Relaxed structures: Ti2C

Films of Ti2C with (001) faces were cut to different thicknesses. Each has the bulk's composition, and bare surfaces. The in-plane lattice was held at the bulk's, and all atoms relaxed.

The (001) surface of Ti2C (Fd-3m), 4.3 Å film, relaxed in PBE (GPAW):
12
Lattice="6.105 0 0 0 6.105 0 0 0 15.2658" pbc="T T F"
C 1.522 0 6.464
C 4.583 0 6.464
Ti 0 1.407 6.685
Ti 3.052 1.446 6.65
Ti 0 4.698 6.685
Ti 3.052 4.659 6.65
Ti 1.607 0 8.615
Ti 4.498 0 8.615
Ti 1.645 3.052 8.581
Ti 4.46 3.052 8.581
C 3.052 1.531 8.802
C 3.052 4.574 8.802

The (001) surface of Ti2C (Fd-3m), 6.5 Å film, relaxed in PBE (GPAW):
18
Lattice="6.105 0 0 0 6.105 0 0 0 17.4249" pbc="T T F"
C 1.514 0 6.492
C 4.591 0 6.492
Ti 0 1.409 6.705
Ti 3.052 1.427 6.652
Ti 0 4.696 6.705
Ti 3.052 4.677 6.652
Ti 1.593 0 8.695
Ti 4.512 0 8.695
C 3.052 1.526 8.712
Ti 1.593 3.052 8.73
Ti 4.512 3.052 8.73
C 3.052 4.579 8.712
Ti 0 1.643 10.719
Ti 0 4.462 10.719
Ti 3.052 1.625 10.773
Ti 3.052 4.48 10.773
C 1.514 3.052 10.933
C 4.591 3.052 10.933

The (001) surface of Ti2C (Fd-3m), 8.6 Å film, relaxed in PBE (GPAW):
24
Lattice="6.105 0 0 0 6.105 0 0 0 19.584" pbc="T T F"
C 1.51 0 6.471
C 4.595 0 6.471
Ti 0 1.405 6.693
Ti 3.052 1.429 6.654
Ti 0 4.7 6.693
Ti 3.052 4.676 6.654
Ti 1.587 0 8.664
Ti 4.518 0 8.664
C 3.052 1.513 8.732
Ti 1.612 3.052 8.743
Ti 4.493 3.052 8.743
C 3.052 4.592 8.732
Ti 3.052 1.612 10.841
Ti 3.052 4.493 10.841
Ti 0 1.587 10.92
C 1.513 3.052 10.852
C 4.592 3.052 10.852
Ti 0 4.518 10.92
Ti 1.405 0 12.891
Ti 4.7 0 12.891
Ti 1.429 3.052 12.93
Ti 4.676 3.052 12.93
C 0 1.51 13.113
C 0 4.595 13.113
